Ti3TaMn4 (Fmmm)

Ti3TaMn4 was modelled from Ti3TaMn4 (Pmmm) by rearranging the Ti and Ta atoms into a pattern of space group Fmmm.

Method
Structure relaxed by r2SCAN in our DFT code. Also run on that structure: the hybrid HSE06 (our DFT code). Relaxed separately: PBEsol (our DFT code) and the machine-learned potential PET-OMat-S.

Computing times, on virtual CPUs of a shared AMD EPYC server
Method | k-points | One run
r2SCAN (our DFT code) | 6×6×6 | 1.8 min on 1 CPU
r2SCAN (VASP) | 6×6×6 | not given
PBEsol (our DFT code) | 6×6×6 | 80 s on 1 CPU
r2SCAN+rVV10 (our DFT code) | 6×6×6 | 78 s on 1 CPU
HSE06 (our DFT code) | 6×6×6 | 77 s on 12 CPUs
HISS (our DFT code) | 6×6×6 | 1.7 min on 12 CPUs
PET-OMat-S | n/a | under 1 s on 1 CPU
One run is the wall time to compute the 16-atom cell from scratch, at fixed geometry with those k-points, plus any analysis of its bands, orbitals and charges, which differs between methods.

The properties listed below are for a state with no moment on Mn. The formation energy's elemental references include antiferromagnetic fcc Mn. HSE06 tends to make a metal's bands too wide and its moments too large, so a GGA is often nearer to measurement. The density of states is a broadened average over interpolated bands, and can be 20% or more from the value at the Fermi level itself. The k-mesh alone can make changes of about 3% in the density of states, so its trend here is hardly resolved.

Structure
Orthorhombic, Fmmm (No. 69), with a = 5.968 Å, b = 8.451 Å, c = 16.861 Å
Ti 8c (0, 1/4, 1/4), 8i (0, 0, 0.3747), 8h (0, 0.253, 0)
Ta 8i (0, 0, 0.1247)
Mn 8d (1/4, 0, 1/4), 8g (0.250, 0, 0), 16j (1/4, 1/4, 0.1250)

Properties
Property | Method and value
Formation energy (eV/atom) | r2SCAN gives −0.092, PBEsol gives −0.297, PET-OMat-S gives −0.297
Volume per atom (Å³) | r2SCAN gives 13.29, PBEsol gives 13.01, PET-OMat-S gives 13.55
Bulk modulus (GPa) | PBEsol gives 214, PET-OMat-S gives 181
Density of states within 0.4 eV of E_F (states/eV per atom) | r2SCAN gives 1.09, HSE06 gives 0.92, PBEsol gives 1.04
Shear modulus (GPa) | PBEsol gives 91, PET-OMat-S gives 66
Debye temperature from elasticity (K) | PBEsol gives 459, PET-OMat-S gives 394

It has no band gap in r2SCAN, and the states at the Fermi level are mainly Mn d. It has none in HSE06 or HISS either.

Stability
At 0 K, PBEsol finds no imaginary vibration at the zone centre.